Relaxed structures: In5Al3As2Sb6

In In5Al3As2Sb6, one Sb atom in 12 (site 1 of 6) was replaced by Se or Te. All runs used one cell of 32 atoms, in which the atoms and the lattice relaxed.

In5Al3As2Sb6 (Pm), relaxed in r2SCAN (our DFT code):
{"group": "Pm", "cell": {"a": 8.965, "b": 4.451, "c": 12.483, "beta": 90.02}, "sites": [["Al", "1a", 0.4981, 0, 0.9888], ["Al", "1b", 0.2689, 0.5, 0.7595], ["Al", "1b", 0.7327, 0.5, 0.251], ["As", "1b", 0.4907, 0.5, 0.8839], ["As", "1b", 0.5093, 0.5, 0.3691], ["In", "1a", 0.0054, 0, 0.5044], ["In", "1a", 0.5016, 0, 0.4877], ["In", "1a", 0.9951, 0, 0.0037], ["In", "1b", 0.2638, 0.5, 0.2506], ["In", "1b", 0.7333, 0.5, 0.7589], ["Sb", "1a", 0.2624, 0, 0.6364], ["Sb", "1a", 0.2631, 0, 0.1171], ["Sb", "1a", 0.731, 0, 0.1271], ["Sb", "1a", 0.7447, 0, 0.6261], ["Sb", "1b", 0.0087, 0.5, 0.8692], ["Sb", "1b", 0.9913, 0.5, 0.3667]]}

In5Al3As2Sb6 (Pm), relaxed in SOGGA (VASP):
{"group": "Pm", "cell": {"a": 8.925, "b": 4.423, "c": 12.359, "beta": 90.01}, "sites": [["Al", "1a", 0.2666, 0, 0.2516], ["Al", "1a", 0.731, 0, 0.7599], ["Al", "1b", 0.5016, 0.5, 0.9881], ["As", "1a", 0.4915, 0, 0.3694], ["As", "1a", 0.5088, 0, 0.8841], ["In", "1a", 0.2672, 0, 0.7589], ["In", "1a", 0.7361, 0, 0.2506], ["In", "1b", 0.0058, 0.5, 0.0038], ["In", "1b", 0.4984, 0.5, 0.4876], ["In", "1b", 0.9937, 0.5, 0.5048], ["Sb", "1a", 0.0078, 0, 0.3669], ["Sb", "1a", 0.9922, 0, 0.8688], ["Sb", "1b", 0.255, 0.5, 0.6256], ["Sb", "1b", 0.2692, 0.5, 0.1272], ["Sb", "1b", 0.7372, 0.5, 0.6362], ["Sb", "1b", 0.7379, 0.5, 0.1166]]}

In5Al3As2Sb6 (Pm), relaxed in HSE06 (our DFT code):
{"group": "Pm", "cell": {"a": 8.901, "b": 4.443, "c": 12.552, "beta": 90.03}, "sites": [["Al", "1a", 0.2686, 0, 0.7585], ["Al", "1a", 0.7327, 0, 0.2502], ["Al", "1b", 0.4978, 0.5, 0.9884], ["As", "1a", 0.4906, 0, 0.8835], ["As", "1a", 0.5095, 0, 0.3695], ["In", "1a", 0.2636, 0, 0.2509], ["In", "1a", 0.7338, 0, 0.7591], ["In", "1b", 0.0042, 0.5, 0.5043], ["In", "1b", 0.5019, 0.5, 0.4875], ["In", "1b", 0.9962, 0.5, 0.0038], ["Sb", "1a", 0.0092, 0, 0.8699], ["Sb", "1a", 0.9908, 0, 0.3672], ["Sb", "1b", 0.2624, 0.5, 0.6356], ["Sb", "1b", 0.264, 0.5, 0.1181], ["Sb", "1b", 0.7308, 0.5, 0.1266], ["Sb", "1b", 0.7438, 0.5, 0.6268]]}

Se substituting for Sb (site 1 of 6) in In5Al3As2Sb6 (Pm), 1 in 12, relaxed in r2SCAN (our DFT code):
32
Lattice="0 -8.85 0 9.0263 0 -0.0035 -0.0047 4.425 12.4091" pbc="T T T"
In 9.004 -4.435 0.073
In 9.004 0.01 0.073
Sb 2.382 -4.504 1.485
Sb 2.382 0.079 1.485
Sb 6.603 -4.456 1.573
Sb 6.603 0.031 1.573
In 2.428 -2.212 3.034
Al 6.598 -2.213 3.074
Al 6.639 -6.638 3.181
In 2.354 -6.638 3.313
Sb 8.963 -2.212 4.445
Se 8.816 -6.638 4.547
As 4.657 -6.638 4.614
As 4.604 -2.212 4.557
In 4.536 -4.415 6.05
In 4.536 -0.01 6.05
In 0.013 -4.417 6.219
In 0.013 -0.008 6.219
Sb 6.722 -4.45 7.759
Sb 2.346 -4.449 7.845
Sb 2.346 0.024 7.845
Sb 6.722 0.025 7.759
Al 2.399 -2.213 9.384
In 6.655 -2.213 9.405
Al 2.418 2.212 9.433
In 6.625 2.213 9.474
Sb 0.09 -2.213 10.781
Sb 0.091 2.213 10.808
As 4.426 -2.213 10.908
As 4.412 2.213 10.981
Al 4.479 -4.391 12.271
Al 4.479 -0.034 12.271

Se substituting for Sb (site 1 of 6) in In5Al3As2Sb6 (Pm), 1 in 12, relaxed in PBEsol (our DFT code):
32
Lattice="0 -8.8334 0 8.9891 0 -0.0016 -0.0021 4.4167 12.335" pbc="T T T"
In 8.949 -4.427 0.064
In 8.949 0.01 0.064
Sb 2.357 -4.482 1.466
Sb 2.357 0.065 1.466
Sb 6.578 -4.45 1.576
Sb 6.578 0.034 1.576
In 2.42 -2.208 3.027
Al 6.579 -2.208 3.062
In 2.357 -6.625 3.243
Al 6.629 -6.625 3.175
Sb 8.933 -2.208 4.427
Se 8.834 -6.625 4.524
As 4.585 -2.208 4.536
As 4.619 -6.625 4.589
In 4.507 -4.405 6.013
In 4.507 -0.012 6.013
In 0.019 -4.411 6.188
In 0.019 -0.006 6.188
Sb 6.689 -4.451 7.71
Sb 6.689 0.034 7.71
Sb 2.338 -4.442 7.807
Sb 2.338 0.025 7.807
Al 2.393 -2.208 9.33
In 6.633 -2.208 9.334
Al 2.412 2.208 9.384
In 6.592 2.208 9.423
Sb 0.088 -2.208 10.712
Sb 0.086 2.208 10.739
As 4.421 -2.208 10.842
As 4.398 2.208 10.934
Al 4.47 -4.377 12.202
Al 4.47 -0.04 12.202

Se substituting for Sb (site 1 of 6) in In5Al3As2Sb6 (Pm), 1 in 12, relaxed in SOGGA (VASP):
32
Lattice="0 -8.8105 0 8.9731 0 -0.001 -0.0013 4.4053 12.2813" pbc="T T T"
In 8.932 -4.417 0.07
In 8.932 0.011 0.07
Sb 2.352 -4.48 1.463
Sb 2.352 0.075 1.463
Sb 6.563 -4.442 1.568
Sb 6.563 0.037 1.568
In 2.422 -2.203 3.004
Al 6.567 -2.203 3.048
In 2.355 -6.608 3.249
Al 6.617 -6.608 3.169
Sb 8.924 -2.203 4.399
Se 8.817 -6.608 4.504
As 4.575 -2.203 4.518
As 4.613 -6.608 4.578
In 4.499 -4.391 5.988
In 4.499 -0.014 5.988
In 0.018 -4.4 6.155
In 0.018 -0.005 6.155
Sb 6.68 -4.442 7.676
Sb 6.68 0.037 7.676
Sb 2.331 -4.433 7.768
Sb 2.331 0.028 7.768
Al 2.388 -2.203 9.285
In 6.627 -2.203 9.29
Al 2.41 2.203 9.347
In 6.581 2.203 9.389
Sb 0.088 -2.203 10.666
Sb 0.085 2.203 10.698
As 4.417 -2.203 10.786
As 4.392 2.203 10.892
Al 4.461 -4.361 12.142
Al 4.461 -0.045 12.142

Se substituting for Sb (site 1 of 6) in In5Al3As2Sb6 (Pm), 1 in 12, relaxed in HSE06 (our DFT code):
32
Lattice="0 -8.8685 0 8.9309 0 -0.0024 -0.0031 4.4343 12.4996" pbc="T T T"
In 8.895 -4.441 0.064
In 8.895 0.006 0.064
Sb 2.358 -4.47 1.489
Sb 2.358 0.035 1.489
Sb 6.525 -4.46 1.598
Sb 6.525 0.026 1.598
In 2.389 -2.217 3.099
Al 6.528 -2.217 3.104
In 2.354 -6.651 3.219
Al 6.577 -6.651 3.191
Sb 8.857 -2.217 4.519
As 4.581 -6.651 4.647
Se 8.774 -6.651 4.576
As 4.555 -2.217 4.614
In 4.482 -4.427 6.098
In 4.482 -0.007 6.098
In 0.022 -4.437 6.266
In 0.022 0.003 6.266
Sb 6.649 -4.459 7.821
Sb 6.649 0.025 7.821
Sb 2.327 -4.455 7.92
Sb 2.327 0.021 7.92
Al 2.378 -2.217 9.458
In 6.58 -2.217 9.465
Al 2.397 2.217 9.499
In 6.55 2.217 9.526
Sb 0.086 -2.217 10.872
Sb 0.086 2.217 10.891
As 4.383 -2.217 11.001
As 4.372 2.217 11.066
Al 4.441 -4.403 12.348
Al 4.441 -0.031 12.348

Te substituting for Sb (site 1 of 6) in In5Al3As2Sb6 (Pm), 1 in 12, relaxed in r2SCAN (our DFT code):
32
Lattice="0 -8.9067 0 9.0638 0 -0.0001 0.0002 4.4534 12.4584" pbc="T T T"
In 9.02 -4.464 0.058
In 9.02 0.011 0.058
Sb 2.387 -4.453 1.448
Sb 2.387 -0.001 1.448
Sb 6.61 -4.453 1.562
Sb 6.61 0 1.562
In 2.502 -6.68 3.105
Al 6.569 -6.68 3.093
In 2.422 -2.227 3.116
Al 6.618 -2.227 3.11
Te 8.958 -6.68 4.543
Sb 8.983 -2.227 4.498
As 4.648 -6.68 4.635
As 4.625 -2.227 4.59
In 4.554 -4.435 6.082
In 4.554 -0.018 6.082
In 0.034 -4.36 6.341
In 0.034 -0.094 6.341
Sb 6.737 -4.47 7.811
Sb 6.737 0.016 7.811
Sb 2.386 -4.462 7.921
Sb 2.386 0.009 7.921
Al 2.433 -2.227 9.467
In 6.659 -2.227 9.47
Al 2.431 2.227 9.484
In 6.658 2.227 9.508
Sb 0.086 -2.227 10.821
Sb 0.089 2.227 10.845
As 4.446 -2.227 10.994
As 4.438 2.227 11.012
Al 4.501 -4.445 12.297
Al 4.501 -0.008 12.297

Te substituting for Sb (site 1 of 6) in In5Al3As2Sb6 (Pm), 1 in 12, relaxed in PBEsol (our DFT code):
32
Lattice="0 -8.8738 0 9.04 0 0.0017 0.0027 4.4369 12.3654" pbc="T T T"
In 8.989 -4.449 0.059
In 8.989 0.012 0.059
Sb 2.374 -4.434 1.432
Sb 2.374 -0.002 1.432
Sb 6.595 -4.437 1.554
Sb 6.595 0 1.554
In 2.497 -6.655 3.076
Al 6.561 -6.655 3.079
In 2.42 -2.218 3.093
Al 6.607 -2.218 3.091
Te 8.949 -6.655 4.51
Sb 8.967 -2.218 4.46
As 4.63 -6.655 4.609
As 4.611 -2.218 4.561
In 4.539 -4.418 6.043
In 4.539 -0.019 6.043
In 0.038 -4.347 6.29
In 0.038 -0.09 6.29
Sb 6.723 -4.457 7.751
Sb 6.723 0.02 7.751
Sb 2.377 -4.447 7.863
Sb 2.377 0.01 7.863
Al 2.427 -2.218 9.397
In 6.645 -2.218 9.393
Al 2.425 2.218 9.418
In 6.64 2.218 9.443
Sb 0.083 -2.218 10.736
Sb 0.086 2.218 10.763
As 4.442 -2.218 10.91
As 4.431 2.218 10.939
Al 4.496 -4.425 12.206
Al 4.496 -0.012 12.206

Te substituting for Sb (site 1 of 6) in In5Al3As2Sb6 (Pm), 1 in 12, relaxed in SOGGA (VASP):
32
Lattice="0 -8.8521 0 9.0228 0 0.0017 0.0026 4.426 12.3046" pbc="T T T"
In 8.969 -4.44 0.066
In 8.969 0.014 0.066
Sb 2.369 -4.428 1.425
Sb 2.369 0.002 1.425
Sb 6.578 -4.428 1.546
Sb 6.578 0.002 1.546
In 2.498 -6.639 3.071
Al 6.548 -6.639 3.07
In 2.421 -2.213 3.073
Al 6.593 -2.213 3.077
Sb 8.955 -2.213 4.429
Te 8.935 -6.639 4.483
As 4.6 -2.213 4.542
As 4.622 -6.639 4.597
In 4.529 -4.405 6.015
In 4.529 -0.021 6.015
In 0.037 -4.336 6.254
In 0.037 -0.09 6.254
Sb 6.712 -4.448 7.712
Sb 6.712 0.022 7.712
Sb 2.369 -4.437 7.821
Sb 2.369 0.011 7.821
In 6.636 -2.213 9.345
Al 2.421 -2.213 9.351
Al 2.42 2.213 9.374
In 6.63 2.213 9.401
Sb 0.081 -2.213 10.685
Sb 0.085 2.213 10.716
As 4.438 -2.213 10.851
As 4.425 2.213 10.885
Al 4.487 -4.413 12.137
Al 4.487 -0.013 12.137

Te substituting for Sb (site 1 of 6) in In5Al3As2Sb6 (Pm), 1 in 12, relaxed in HSE06 (our DFT code):
32
Lattice="0 -8.923 0 8.9571 0 0.0052 0.0074 4.4615 12.553" pbc="T T T"
In 8.916 -4.474 0.057
In 8.916 0.012 0.057
Sb 2.367 -4.458 1.468
Sb 2.367 -0.004 1.468
Sb 6.531 -4.462 1.584
Sb 6.531 0.001 1.584
In 2.465 -6.692 3.108
Al 6.498 -6.692 3.11
In 2.387 -2.231 3.133
Al 6.545 -2.231 3.128
Te 8.856 -6.692 4.615
As 4.567 -2.231 4.635
Sb 8.876 -2.231 4.564
As 4.585 -6.692 4.676
In 4.501 -4.444 6.122
In 4.501 -0.017 6.122
In 0.043 -4.369 6.391
In 0.043 -0.092 6.391
Sb 6.653 -4.475 7.882
Sb 6.653 0.013 7.882
Sb 2.37 -4.469 7.992
Sb 2.37 0.008 7.992
Al 2.415 -2.231 9.535
In 6.579 -2.231 9.537
Al 2.412 2.231 9.55
In 6.584 2.231 9.568
Sb 0.09 -2.231 10.911
Sb 0.093 2.231 10.937
As 4.399 -2.231 11.087
As 4.396 2.231 11.1
Al 4.463 -4.452 12.372
Al 4.463 -0.01 12.372
